Relaxed structures: CsYCdSe3

Biaxial strain was applied to CsYCdSe3 in the (010) plane. Positive strain is tensile. The atoms and the rest of the lattice relaxed, so that the only stress is the imposed one.

CsYCdSe3 (Cmcm), relaxed in PBE (VASP):
{"group": "Cmcm", "cell": {"a": 4.302, "b": 16.359, "c": 11.207}, "sites": [["Cd", "4c", 0, 0.4608, 0.25], ["Cs", "4c", 0, 0.2554, 0.75], ["Se", "4c", 0, 0.0606, 0.25], ["Se", "8f", 0, 0.3833, 0.0452], ["Y", "4a", 0, 0, 0]]}

CsYCdSe3 (Cmcm), relaxed in AM05 (SIESTA):
{"group": "Cmcm", "cell": {"a": 4.255, "b": 16.151, "c": 11.087}, "sites": [["Cd", "4c", 0, 0.4614, 0.25], ["Cs", "4c", 0, 0.253, 0.75], ["Se", "4c", 0, 0.0622, 0.25], ["Se", "8f", 0, 0.3824, 0.0444], ["Y", "4a", 0, 0, 0]]}

CsYCdSe3 (Cmcm), -2% biaxial strain in the (010) plane, relaxed in PBE (VASP):
{"group": "Cmcm", "cell": {"a": 4.216, "b": 16.559, "c": 10.983}, "sites": [["Cd", "4c", 0, 0.4599, 0.25], ["Cs", "4c", 0, 0.2552, 0.75], ["Se", "4c", 0, 0.0612, 0.25], ["Se", "8f", 0, 0.3825, 0.0432], ["Y", "4a", 0, 0, 0]]}

CsYCdSe3 (Cmcm), -2% biaxial strain in the (010) plane, relaxed in AM05 (SIESTA):
{"group": "Cmcm", "cell": {"a": 4.17, "b": 16.346, "c": 10.865}, "sites": [["Cd", "4c", 0, 0.4608, 0.25], ["Cs", "4c", 0, 0.2526, 0.75], ["Se", "4c", 0, 0.0629, 0.25], ["Se", "8f", 0, 0.3817, 0.0426], ["Y", "4a", 0, 0, 0]]}

CsYCdSe3 (Cmcm), -1% biaxial strain in the (010) plane, relaxed in PBE (VASP):
{"group": "Cmcm", "cell": {"a": 4.259, "b": 16.459, "c": 11.095}, "sites": [["Cd", "4c", 0, 0.4604, 0.25], ["Cs", "4c", 0, 0.2553, 0.75], ["Se", "4c", 0, 0.0609, 0.25], ["Se", "8f", 0, 0.3829, 0.0442], ["Y", "4a", 0, 0, 0]]}

CsYCdSe3 (Cmcm), -1% biaxial strain in the (010) plane, relaxed in AM05 (SIESTA):
{"group": "Cmcm", "cell": {"a": 4.213, "b": 16.246, "c": 10.976}, "sites": [["Cd", "4c", 0, 0.4611, 0.25], ["Cs", "4c", 0, 0.2528, 0.75], ["Se", "4c", 0, 0.0625, 0.25], ["Se", "8f", 0, 0.382, 0.0435], ["Y", "4a", 0, 0, 0]]}

CsYCdSe3 (Cmcm), +1% biaxial strain in the (010) plane, relaxed in PBE (VASP):
{"group": "Cmcm", "cell": {"a": 4.345, "b": 16.261, "c": 11.319}, "sites": [["Cd", "4c", 0, 0.4612, 0.25], ["Cs", "4c", 0, 0.2554, 0.75], ["Se", "4c", 0, 0.0603, 0.25], ["Se", "8f", 0, 0.3837, 0.0462], ["Y", "4a", 0, 0, 0]]}

CsYCdSe3 (Cmcm), +1% biaxial strain in the (010) plane, relaxed in AM05 (SIESTA):
{"group": "Cmcm", "cell": {"a": 4.298, "b": 16.06, "c": 11.198}, "sites": [["Cd", "4c", 0, 0.4618, 0.25], ["Cs", "4c", 0, 0.2531, 0.75], ["Se", "4c", 0, 0.0618, 0.25], ["Se", "8f", 0, 0.3828, 0.0454], ["Y", "4a", 0, 0, 0]]}

CsYCdSe3 (Cmcm), +2% biaxial strain in the (010) plane, relaxed in PBE (VASP):
{"group": "Cmcm", "cell": {"a": 4.388, "b": 16.166, "c": 11.431}, "sites": [["Cd", "4c", 0, 0.4615, 0.25], ["Cs", "4c", 0, 0.2554, 0.75], ["Se", "4c", 0, 0.06, 0.25], ["Se", "8f", 0, 0.3841, 0.0471], ["Y", "4a", 0, 0, 0]]}

CsYCdSe3 (Cmcm), +2% biaxial strain in the (010) plane, relaxed in AM05 (SIESTA):
{"group": "Cmcm", "cell": {"a": 4.341, "b": 15.967, "c": 11.309}, "sites": [["Cd", "4c", 0, 0.4621, 0.25], ["Cs", "4c", 0, 0.2532, 0.75], ["Se", "4c", 0, 0.0614, 0.25], ["Se", "8f", 0, 0.3832, 0.0464], ["Y", "4a", 0, 0, 0]]}

CsYCdSe3 (Cmcm), +2% biaxial strain in the (010) plane, other dimensions held, relaxed in PBE (VASP):
{"group": "Cmcm", "cell": {"a": 4.388, "b": 16.359, "c": 11.431}, "sites": [["Cd", "4c", 0, 0.4622, 0.25], ["Cs", "4c", 0, 0.2554, 0.75], ["Se", "4c", 0, 0.0597, 0.25], ["Se", "8f", 0, 0.3853, 0.0473], ["Y", "4a", 0, 0, 0]]}

CsYCdSe3 (Cmcm), +2% biaxial strain in the (010) plane, other dimensions held, relaxed in AM05 (SIESTA):
{"group": "Cmcm", "cell": {"a": 4.341, "b": 16.151, "c": 11.309}, "sites": [["Cd", "4c", 0, 0.4628, 0.25], ["Cs", "4c", 0, 0.2529, 0.75], ["Se", "4c", 0, 0.0613, 0.25], ["Se", "8f", 0, 0.3844, 0.0466], ["Y", "4a", 0, 0, 0]]}
